Relaxed structures: BaCu2Te2

In BaCu2Te2, one Te atom in 16 (site 1 of 2) was replaced by As, Se or Sb. All runs used one cell of 40 atoms, in which the atoms and the lattice relaxed.

BaCu2Te2 (Pnma), relaxed in r2SCAN:
{"group": "Pnma", "cell": {"a": 10.135, "b": 4.447, "c": 11.479}, "sites": [["Ba", "4c", 0.2416, 0.75, 0.1773], ["Cu", "4c", 0.0542, 0.75, 0.8873], ["Cu", "4c", 0.0766, 0.75, 0.4552], ["Te", "4c", 0.0219, 0.25, 0.3312], ["Te", "4c", 0.1597, 0.25, 0.9612]]}

BaCu2Te2 (Pnma), relaxed in r2SCAN+D3(BJ):
{"group": "Pnma", "cell": {"a": 10.026, "b": 4.413, "c": 11.412}, "sites": [["Ba", "4c", 0.242, 0.75, 0.1774], ["Cu", "4c", 0.0542, 0.75, 0.887], ["Cu", "4c", 0.0755, 0.75, 0.4557], ["Te", "4c", 0.0232, 0.25, 0.3307], ["Te", "4c", 0.16, 0.25, 0.9614]]}

As substituting for Te (site 1 of 2) in BaCu2Te2 (Pnma), 1 in 16, relaxed in r2SCAN:
40
Lattice="0 -8.8529 0 10.1289 0 -0.0059 -0.0067 4.4265 11.414" pbc="T T T"
Te 1.582 -5.518 0.473
Te 1.582 -1.122 0.473
Cu 4.235 -5.537 0.555
Cu 4.235 -1.103 0.555
Cu 0.245 -3.32 1.063
Cu 0.515 -7.746 1.274
Te 4.86 -7.746 1.902
Ba 7.714 -5.479 1.929
Te 4.844 -3.32 1.905
Ba 7.714 -1.16 1.929
Ba 2.628 -5.534 3.703
Ba 2.628 -1.106 3.703
Te 9.957 -3.32 3.763
Te 9.913 1.107 3.782
Cu 5.612 -3.32 4.404
Cu 5.604 1.107 4.405
Te 6.691 -5.543 5.235
Cu 9.365 -5.514 5.175
Te 6.691 -1.096 5.235
Cu 9.365 -1.125 5.175
Cu 0.778 -3.32 6.237
Te 3.466 -3.32 6.187
Cu 0.793 1.107 6.236
Te 3.468 1.107 6.177
Cu 4.567 -5.534 7.01
Cu 4.567 -1.106 7.01
Te 0.212 -5.536 7.644
Te 0.212 -1.104 7.644
Ba 7.483 -3.32 7.695
Ba 7.538 1.107 7.822
Ba 2.419 -3.32 9.429
Ba 2.443 1.107 9.413
Te 5.275 -1.097 9.535
Te 5.275 3.31 9.535
Cu 9.467 -0.924 10.142
Cu 9.467 3.137 10.142
Cu 5.905 -3.32 10.873
Te 8.566 -3.32 10.904
Cu 6.073 1.107 10.942
As 8.489 1.107 10.948

As substituting for Te (site 1 of 2) in BaCu2Te2 (Pnma), 1 in 16, relaxed in PBEsol:
40
Lattice="0 -8.7296 0 9.9174 0 -0.0018 -0.0021 4.3648 11.2632" pbc="T T T"
Cu 4.167 -5.453 0.518
Te 1.542 -5.438 0.456
Te 1.542 -1.109 0.456
Cu 4.167 -1.094 0.518
Cu 0.249 -3.274 1.09
Cu 0.504 -7.638 1.277
Te 4.705 -7.638 1.881
Ba 7.529 -5.403 1.9
Te 4.696 -3.274 1.892
Ba 7.529 -1.144 1.9
Ba 2.551 -5.457 3.654
Te 9.708 -3.274 3.709
Ba 2.551 -1.09 3.654
Te 9.653 1.091 3.732
Cu 5.485 -3.274 4.345
Cu 5.474 1.091 4.332
Cu 9.185 -5.44 5.134
Cu 9.185 -1.107 5.134
Te 6.55 -5.468 5.175
Te 6.55 -1.079 5.175
Cu 0.755 -3.274 6.141
Te 3.398 -3.274 6.095
Cu 0.764 1.091 6.134
Te 3.399 1.091 6.085
Cu 4.482 -5.458 6.925
Cu 4.482 -1.09 6.925
Te 0.254 -5.458 7.555
Ba 7.357 -3.274 7.594
Te 0.254 -1.089 7.555
Ba 7.411 1.091 7.718
Ba 2.401 -3.274 9.307
Ba 2.422 1.091 9.288
Te 5.217 -1.082 9.398
Te 5.217 3.264 9.398
Cu 9.299 -0.922 10.013
Cu 9.299 3.104 10.013
Cu 5.77 -3.274 10.756
Te 8.398 -3.274 10.771
Cu 5.898 1.091 10.816
As 8.307 1.091 10.812

Se substituting for Te (site 1 of 2) in BaCu2Te2 (Pnma), 1 in 16, relaxed in r2SCAN:
40
Lattice="0 -8.8679 0 10.1165 0 -0.0155 -0.0178 4.4339 11.4119" pbc="T T T"
Te 1.584 -5.53 0.434
Te 1.584 -1.121 0.434
Cu 4.269 -5.536 0.51
Cu 4.269 -1.115 0.51
Cu 0.443 -3.325 1.188
Cu 0.539 -7.759 1.281
Te 4.818 -7.759 1.904
Te 4.847 -3.325 1.91
Ba 7.684 -5.509 1.951
Ba 7.684 -1.142 1.951
Ba 2.604 -5.543 3.678
Te 9.898 -3.325 3.748
Ba 2.604 -1.108 3.678
Te 9.876 1.108 3.755
Cu 5.613 -3.325 4.419
Cu 5.6 1.108 4.397
Te 6.679 -5.555 5.242
Cu 9.35 -5.541 5.189
Te 6.679 -1.096 5.242
Cu 9.35 -1.11 5.189
Te 3.434 1.108 6.141
Cu 0.749 -3.325 6.236
Te 3.426 -3.325 6.158
Cu 0.762 1.108 6.214
Cu 4.528 -5.545 6.977
Cu 4.528 -1.106 6.977
Te 0.207 -5.557 7.667
Ba 7.492 -3.325 7.699
Te 0.207 -1.094 7.667
Ba 7.519 1.108 7.793
Ba 2.434 -3.325 9.404
Ba 2.477 1.108 9.385
Te 5.29 -1.105 9.49
Te 5.29 3.322 9.49
Cu 9.488 -0.984 10.16
Cu 9.488 3.201 10.16
Cu 5.844 -3.325 10.894
Te 8.504 -3.325 10.933
Cu 5.9 1.108 10.9
Se 8.434 1.108 10.973

Se substituting for Te (site 1 of 2) in BaCu2Te2 (Pnma), 1 in 16, relaxed in PBEsol:
40
Lattice="0 -8.7425 0 9.9134 0 -0.0114 -0.013 4.3713 11.2477" pbc="T T T"
Te 1.551 -5.452 0.416
Te 1.551 -1.105 0.416
Cu 4.198 -5.452 0.479
Cu 4.198 -1.105 0.479
Cu 0.404 -3.278 1.166
Cu 0.532 -7.65 1.28
Te 4.66 -7.65 1.883
Ba 7.497 -5.431 1.925
Te 4.694 -3.278 1.899
Ba 7.497 -1.126 1.925
Ba 2.517 -5.465 3.627
Ba 2.517 -1.092 3.627
Te 9.651 -3.278 3.688
Te 9.616 1.093 3.701
Cu 5.483 1.093 4.32
Cu 5.492 -3.278 4.354
Cu 9.179 -5.459 5.141
Cu 9.179 -1.098 5.141
Te 6.546 -5.477 5.181
Te 6.546 -1.08 5.181
Te 3.374 1.093 6.04
Cu 0.723 -3.278 6.129
Te 3.362 -3.278 6.059
Cu 0.74 1.093 6.104
Cu 4.444 -5.465 6.892
Cu 4.444 -1.092 6.892
Te 0.267 -5.478 7.567
Ba 7.381 -3.278 7.589
Te 0.267 -1.079 7.567
Ba 7.406 1.093 7.677
Ba 2.431 -3.278 9.274
Te 5.249 -1.09 9.347
Ba 2.467 1.093 9.253
Te 5.249 3.276 9.347
Cu 9.3 -0.968 10.005
Cu 9.3 3.153 10.005
Cu 5.72 -3.278 10.764
Te 8.348 -3.278 10.791
Cu 5.766 1.093 10.77
Se 8.263 1.093 10.826

Sb substituting for Te (site 1 of 2) in BaCu2Te2 (Pnma), 1 in 16, relaxed in r2SCAN:
40
Lattice="0 -8.8673 0 10.1446 0 0.0014 0.0016 4.4336 11.4967" pbc="T T T"
Te 1.611 -5.539 0.474
Te 1.611 -1.111 0.474
Cu 4.261 -5.553 0.551
Cu 4.261 -1.098 0.551
Cu 0.378 -3.325 1.243
Cu 0.521 -7.759 1.273
Te 4.878 -7.759 1.936
Te 4.841 -3.325 1.935
Ba 7.707 -5.518 2.022
Ba 7.707 -1.132 2.022
Ba 2.639 -5.54 3.722
Ba 2.639 -1.111 3.722
Te 9.956 -3.325 3.83
Te 9.943 1.108 3.811
Cu 5.62 -3.325 4.433
Cu 5.611 1.108 4.454
Cu 9.365 -5.543 5.214
Cu 9.365 -1.107 5.214
Te 6.693 -5.545 5.294
Te 6.693 -1.105 5.294
Te 3.489 -3.325 6.215
Te 3.464 1.108 6.221
Cu 0.82 -3.325 6.259
Cu 0.789 1.108 6.273
Cu 4.545 -5.546 7.074
Cu 4.545 -1.104 7.074
Te 0.222 -5.526 7.662
Te 0.222 -1.124 7.662
Ba 7.495 -3.325 7.776
Ba 7.527 1.108 7.815
Ba 2.439 -3.325 9.472
Ba 2.397 1.108 9.475
Te 5.272 -1.099 9.593
Te 5.272 3.316 9.593
Cu 9.569 -1.078 10.157
Cu 9.569 3.295 10.157
Cu 5.88 -3.325 10.956
Te 8.552 -3.325 11.016
Cu 5.983 1.108 11.017
Sb 8.57 1.108 11.029

Sb substituting for Te (site 1 of 2) in BaCu2Te2 (Pnma), 1 in 16, relaxed in PBEsol:
40
Lattice="0 -8.7374 0 9.9364 0 0.0025 0.0029 4.3687 11.3413" pbc="T T T"
Te 1.571 -5.456 0.452
Cu 4.193 -5.466 0.51
Te 1.571 -1.097 0.452
Cu 4.193 -1.087 0.51
Cu 0.504 -7.645 1.276
Cu 0.393 -3.277 1.256
Te 4.715 -7.645 1.915
Te 4.683 -3.277 1.917
Ba 7.513 -5.438 1.996
Ba 7.513 -1.115 1.996
Ba 2.547 -5.459 3.669
Ba 2.547 -1.094 3.669
Te 9.69 -3.277 3.769
Te 9.68 1.092 3.756
Cu 5.498 -3.277 4.364
Cu 5.487 1.092 4.377
Te 6.552 -5.464 5.236
Cu 9.187 -5.462 5.172
Te 6.552 -1.089 5.236
Cu 9.187 -1.091 5.172
Te 3.418 -3.277 6.114
Te 3.396 1.092 6.119
Cu 0.786 -3.277 6.151
Cu 0.76 1.092 6.164
Cu 4.461 -5.464 6.985
Cu 4.461 -1.089 6.985
Te 0.27 -5.447 7.57
Te 0.27 -1.106 7.57
Ba 7.38 -3.277 7.673
Ba 7.41 1.092 7.707
Ba 2.421 -3.277 9.339
Ba 2.388 1.092 9.34
Te 5.223 -1.083 9.451
Te 5.223 3.267 9.451
Cu 9.408 -1.07 10.027
Cu 9.408 3.254 10.027
Cu 5.744 -3.277 10.838
Te 8.378 -3.277 10.884
Cu 5.813 1.092 10.889
Sb 8.39 1.092 10.892

Sb substituting for Te (site 1 of 2) in BaCu2Te2 (Pnma), 1 in 16, relaxed in r2SCAN+D3(BJ):
40
Lattice="0 -8.7998 0 10.035 0 0.002 0.0023 4.3999 11.4313" pbc="T T T"
Te 1.597 -5.497 0.467
Cu 4.23 -5.509 0.537
Te 1.597 -1.103 0.467
Cu 4.23 -1.091 0.537
Cu 0.384 -3.3 1.24
Cu 0.515 -7.7 1.271
Te 4.811 -7.7 1.932
Te 4.775 -3.3 1.931
Ba 7.62 -5.477 2.013
Ba 7.62 -1.123 2.013
Ba 2.606 -5.498 3.698
Ba 2.606 -1.102 3.698
Te 9.836 -3.3 3.798
Te 9.822 1.1 3.784
Cu 5.559 -3.3 4.408
Cu 5.549 1.1 4.427
Cu 9.278 -5.5 5.194
Cu 9.278 -1.1 5.194
Te 6.625 -5.503 5.269
Te 6.625 -1.097 5.269
Cu 0.796 -3.3 6.215
Te 3.445 -3.3 6.175
Cu 0.768 1.1 6.231
Te 3.422 1.1 6.18
Cu 4.499 -5.504 7.032
Cu 4.499 -1.096 7.032
Te 0.231 -5.484 7.627
Te 0.231 -1.116 7.627
Ba 7.42 -3.3 7.735
Ba 7.45 1.1 7.772
Ba 2.416 -3.3 9.414
Ba 2.38 1.1 9.418
Te 5.227 -1.091 9.529
Te 5.227 3.291 9.529
Cu 9.475 -1.072 10.106
Cu 9.475 3.272 10.106
Cu 5.803 -3.3 10.905
Te 8.455 -3.3 10.96
Cu 5.894 1.1 10.959
Sb 8.47 1.1 10.97
